K6B2Sb3As (P1)

K6B2Sb3As was modelled from K3BP2 (C2/c) by replacing 25% of the P by As in an ordered pattern, then replacing P by Sb.

How was it computed?
We optimised the atoms and lattice with plane-wave r2SCAN in our DFT code. We then ran the hybrid HSE06 (our DFT code) on the result. For comparison we relaxed it with PBEsol (our DFT code).

Computing times, on virtual CPUs of a shared AMD EPYC server
Method | k-points | One run
r2SCAN (our DFT code) | 4×4×3 | 2 min on 1 CPU
PBEsol (our DFT code) | 4×4×3 | 84 s on 1 CPU
mBJ (VASP) | 4×4×3 | not given
TASK (VASP) | 4×4×3 | not given
r2SCANh (our DFT code) | 2×2×2 | 38 s on 2 CPUs
HSE06 (our DFT code) | 2×2×2 | 56 s on 1 CPU
One run is the wall time to compute the 12-atom cell from scratch, at fixed geometry with those k-points, plus any analysis of its bands, orbitals and charges, which differs between methods.

Spin-orbit coupling is left out of the properties listed below, though the crystal holds Sb.

Where are the atoms?
data_K6B2Sb3As
_symmetry_space_group_name_H-M 'P1'
_symmetry_Int_Tables_number 1
_cell_length_a 6.915
_cell_length_b 6.951
_cell_length_c 9.624
_cell_angle_alpha 73.48
_cell_angle_beta 74.2
_cell_angle_gamma 85.98
loop_
_atom_site_label
_atom_site_fract_x
_atom_site_fract_y
_atom_site_fract_z
B1 0.7851 0.2149 0.2511
B2 0.2049 0.7734 0.7401
As1 0.0839 0.6373 0.6456
Sb1 0.9198 0.3626 0.3601
Sb2 0.3491 0.9102 0.8542
Sb3 0.6374 0.0799 0.1425
K1 0.138 0.861 0.2591
K2 0.8691 0.1402 0.7501
K3 0.2392 0.358 0.9754
K4 0.76 0.6387 0.0123
K5 0.6459 0.7593 0.5282
K6 0.3675 0.2645 0.4812

What is known of its stability?
At 0 K, r2SCAN finds no imaginary vibration at the zone centre.

What does the calculation predict?
Band gap (eV): r2SCAN gives 1.45, HSE06 gives 1.71, PBEsol gives 1.18
Formation energy (eV/atom): r2SCAN gives −0.366, PBEsol gives −0.184
Volume per atom (Å³): r2SCAN gives 35.56, PBEsol gives 34.34
Mean static permittivity: r2SCAN gives 9.5, PBEsol gives 10.6

In r2SCAN the gap is indirect; the valence edge is mainly Sb p. TASK in the program VASP disagrees on the band gap, giving 2.34 eV.